Relaxed structures: ScInN2

Biaxial strain was applied to ScInN2 in the (0001) plane. Positive strain is tensile. Indices refer to the conventional cell of the ordered crystal (R3m). On the cubic axes of the simpler crystal in which Sc and In aren't told apart, (0001) is of the type {111}. The atoms and the rest of the lattice relaxed, so that the only stress is the imposed one.

ScInN2 (R3m), relaxed in r2SCAN (VASP):
{"group": "R3m", "cell": {"a": 3.506, "c": 16.985}, "sites": [["In", "3a", 0, 0, 0.0005], ["N", "3a", 0, 0, 0.1286], ["N", "3a", 0, 0, 0.622], ["Sc", "3a", 0, 0, 0.4988]]}

ScInN2 (R3m), relaxed in LDA (SIESTA):
{"group": "R3m", "cell": {"a": 3.471, "c": 16.763}, "sites": [["In", "3a", 0, 0, 0.0006], ["N", "3a", 0, 0, 0.1297], ["N", "3a", 0, 0, 0.6213], ["Sc", "3a", 0, 0, 0.4985]]}

ScInN2 (R3m), -0.5% biaxial strain in the (0001) plane, relaxed in r2SCAN (VASP):
{"group": "R3m", "cell": {"a": 3.489, "c": 17.049}, "sites": [["In", "3a", 0, 0, 0.9992], ["N", "3a", 0, 0, 0.3782], ["N", "3a", 0, 0, 0.8717], ["Sc", "3a", 0, 0, 0.5009]]}

ScInN2 (R3m), -0.5% biaxial strain in the (0001) plane, relaxed in PBEsol (VASP):
{"group": "R3m", "cell": {"a": 3.472, "c": 16.95}, "sites": [["In", "3a", 0, 0, 0.0009], ["N", "3a", 0, 0, 0.1287], ["N", "3a", 0, 0, 0.6215], ["Sc", "3a", 0, 0, 0.4989]]}

ScInN2 (R3m), -0.5% biaxial strain in the (0001) plane, relaxed in LDA (SIESTA):
{"group": "R3m", "cell": {"a": 3.453, "c": 16.831}, "sites": [["In", "3a", 0, 0, 0.9991], ["N", "3a", 0, 0, 0.3789], ["N", "3a", 0, 0, 0.8707], ["Sc", "3a", 0, 0, 0.5013]]}

ScInN2 (R3m), -1% biaxial strain in the (0001) plane, relaxed in r2SCAN (VASP):
{"group": "R3m", "cell": {"a": 3.471, "c": 17.113}, "sites": [["In", "3a", 0, 0, 0.9989], ["N", "3a", 0, 0, 0.3784], ["N", "3a", 0, 0, 0.872], ["Sc", "3a", 0, 0, 0.5007]]}

ScInN2 (R3m), -1% biaxial strain in the (0001) plane, relaxed in PBEsol (VASP):
{"group": "R3m", "cell": {"a": 3.454, "c": 17.017}, "sites": [["In", "3a", 0, 0, 0.9988], ["N", "3a", 0, 0, 0.3787], ["N", "3a", 0, 0, 0.8716], ["Sc", "3a", 0, 0, 0.5008]]}

ScInN2 (R3m), -1% biaxial strain in the (0001) plane, relaxed in LDA (SIESTA):
{"group": "R3m", "cell": {"a": 3.436, "c": 16.9}, "sites": [["In", "3a", 0, 0, 0.9988], ["N", "3a", 0, 0, 0.3792], ["N", "3a", 0, 0, 0.871], ["Sc", "3a", 0, 0, 0.501]]}

ScInN2 (R3m), -1.5% biaxial strain in the (0001) plane, relaxed in r2SCAN (VASP):
{"group": "R3m", "cell": {"a": 3.454, "c": 17.178}, "sites": [["In", "3a", 0, 0, 0.0013], ["N", "3a", 0, 0, 0.1277], ["N", "3a", 0, 0, 0.6214], ["Sc", "3a", 0, 0, 0.4996]]}

ScInN2 (R3m), -1.5% biaxial strain in the (0001) plane, relaxed in PBEsol (VASP):
{"group": "R3m", "cell": {"a": 3.437, "c": 17.084}, "sites": [["In", "3a", 0, 0, 0.0014], ["N", "3a", 0, 0, 0.128], ["N", "3a", 0, 0, 0.6211], ["Sc", "3a", 0, 0, 0.4994]]}

ScInN2 (R3m), -1.5% biaxial strain in the (0001) plane, relaxed in LDA (SIESTA):
{"group": "R3m", "cell": {"a": 3.419, "c": 16.968}, "sites": [["In", "3a", 0, 0, 0.9985], ["N", "3a", 0, 0, 0.3794], ["N", "3a", 0, 0, 0.8714], ["Sc", "3a", 0, 0, 0.5007]]}

ScInN2 (R3m), -1.5% biaxial strain in the (0001) plane, other dimensions held, relaxed in r2SCAN (VASP):
{"group": "R3m", "cell": {"a": 3.454, "c": 16.986}, "sites": [["In", "3a", 0, 0, 0.001], ["N", "3a", 0, 0, 0.1281], ["N", "3a", 0, 0, 0.6217], ["Sc", "3a", 0, 0, 0.4992]]}

ScInN2 (R3m), -1.5% biaxial strain in the (0001) plane, other dimensions held, relaxed in PBEsol (VASP):
{"group": "R3m", "cell": {"a": 3.437, "c": 16.883}, "sites": [["In", "3a", 0, 0, 0.0011], ["N", "3a", 0, 0, 0.1285], ["N", "3a", 0, 0, 0.6214], ["Sc", "3a", 0, 0, 0.4991]]}

ScInN2 (R3m), -1.5% biaxial strain in the (0001) plane, other dimensions held, relaxed in LDA (SIESTA):
{"group": "R3m", "cell": {"a": 3.419, "c": 16.763}, "sites": [["In", "3a", 0, 0, 0.9989], ["N", "3a", 0, 0, 0.3791], ["N", "3a", 0, 0, 0.8709], ["Sc", "3a", 0, 0, 0.5011]]}
